Relaxed structures: MnP

Films of MnP with (100) faces were cut to different thicknesses. Each has the bulk's composition, and bare surfaces. The in-plane lattice was held at the bulk's, and all atoms relaxed.

The (100) surface of MnP (Pnma), 5.1 Å film, spin-polarized, relaxed in PBEsol:
8
Lattice="3.0715 0 0 0 5.7962 0 0 0 17.4796" pbc="T T F"
P 2.304 5.428 6.518
Mn 2.304 1.752 7.435
Mn 0.768 4.019 7.455
P 0.768 0.393 8.377
P 2.304 3.291 9.102
Mn 2.304 1.121 10.025
Mn 0.768 4.65 10.045
P 0.768 2.53 10.962

The (100) surface of MnP (Pnma), 7.7 Å film, spin-polarized, relaxed in PBEsol:
12
Lattice="3.0715 0 0 0 5.7962 0 0 0 20.0507" pbc="T T F"
P 2.304 5.41 6.538
Mn 2.304 1.724 7.448
Mn 0.768 4.027 7.47
P 0.768 0.369 8.376
P 2.304 3.293 9.063
Mn 2.304 1.133 9.996
Mn 0.768 4.663 10.054
P 0.768 2.503 10.988
P 2.304 5.427 11.675
Mn 2.304 1.769 12.58
Mn 0.768 4.072 12.602
P 0.768 0.386 13.513

The (100) surface of MnP (Pnma), 10.3 Å film, spin-polarized, relaxed in PBEsol:
16
Lattice="3.0715 0 0 0 5.7962 0 0 0 22.6217" pbc="T T F"
P 2.304 5.418 6.55
Mn 2.304 1.726 7.465
Mn 0.768 4.023 7.471
P 0.768 0.371 8.373
P 2.304 3.304 9.063
Mn 2.304 1.147 9.987
Mn 0.768 4.677 10.047
P 0.768 2.52 10.974
P 2.304 5.418 11.647
Mn 2.304 1.779 12.575
Mn 0.768 4.045 12.634
P 0.768 0.406 13.559
P 2.304 3.269 14.249
Mn 2.304 1.125 15.151
Mn 0.768 4.624 15.157
P 0.768 2.52 16.072
